Zr2Ti2Fe5Ni3 (P63/mmc)

The starting structure is that of ZrFe2 (P63/mmc), with the Fe on one of its sites replaced by Ni, and the Zr on one of its sites replaced by Ti.

VASP relaxed the atoms and the lattice in PBE, with PBE PAW potentials (Ti_pv, Fe_pv, Ni_pv, Zr_sv), a 520 eV cutoff, Gaussian smearing of 0.1 eV and 6×6×2 k-points along the computed cell's own vectors. The spins are collinear and spin–orbit coupling is left out, so no moment has an orbital part. An atom's moment is the part within a sphere round it, so the atoms' moments needn't add up to the cell's. In a test, such moments on V to Ni lay typically 0.2 to 0.4 μB from measured ordered moments. In a test, a search of spin orders like the one below ended with antiparallel spins for three in four known antiferromagnets, and with parallel ones for seven in eight ferromagnets.

Computing times, on virtual CPUs of a shared server
Method | k-points | Work | Runs | Total CPU time
PBE (VASP) | 6×6×2 | 1 cell of 24 atoms, relaxed | 4 | 8.5 h
A total includes any relaxation, mostly from another method's geometry, and further runs for band edges, spin states, other properties or references, whose cells and meshes can differ.

The PBE formation energy is against the pure elements, each relaxed by the same method, and has no fitted corrections. In a test on known compounds, such values lay typically 0.05 eV per atom from measured enthalpies, and over 0.18 in one case of ten. It doesn't show whether the crystal is stable against other compounds.

The crystal is hexagonal (P63/mmc). Its 24-atom cell in POSCAR format:
Zr2Ti2Fe5Ni3
1.0
4.8733 0 0
-2.4367 4.2204 0
0 0 15.7221
Ti Fe Ni Zr
4 10 6 4
Direct
0 0 0.4081
0 0 0.5919
0 0 0.9081
0 0 0.0919
0.3333 0.6667 0.3738
0.6667 0.3333 0.6262
0.6667 0.3333 0.8738
0.3333 0.6667 0.1262
0.1631 0.8369 0.25
0.1631 0.3262 0.25
0.6738 0.8369 0.25
0.8369 0.1631 0.75
0.8369 0.6738 0.75
0.3262 0.1631 0.75
0.5 0.5 0.5
0.5 0 0.5
0 0.5 0.5
0.5 0.5 0
0.5 0 0
0 0.5 0
0.3333 0.6667 0.6526
0.6667 0.3333 0.3474
0.6667 0.3333 0.1526
0.3333 0.6667 0.8474

Spin moments in μB, in the same order of atoms:
PBE: −0.75 −0.75 −0.75 −0.75 1.70 1.70 1.70 1.70 1.75 1.75 1.75 1.75 1.75 1.75 0.09 0.09 0.09 0.09 0.09 0.09 −0.32 −0.32 −0.32 −0.32

Property | Method and value
Net spin moment of the 24-atom cell | PBE gives 11.80 μB
Formation energy | PBE gives −0.309 eV/atom
Volume | PBE gives 13.47 Å³ per atom

In PBE the state given has antiparallel spins that don't cancel, and no gap or one of under 0.1 eV. Its spins started with sizes of 3 μB on Fe and 1.5 μB on Ni. The crystal was first relaxed from a start with parallel spins, and two other patterns of signs were then tried at that geometry. The first state is the one given. The nearest other had antiparallel spins that cancel, and lay 14 meV per atom of Fe above it. An order that wasn't tried may lie lower. The relaxation kept the symmetry of the atoms and their starting spins. Any distortions of under 0.02 Å were then averaged out.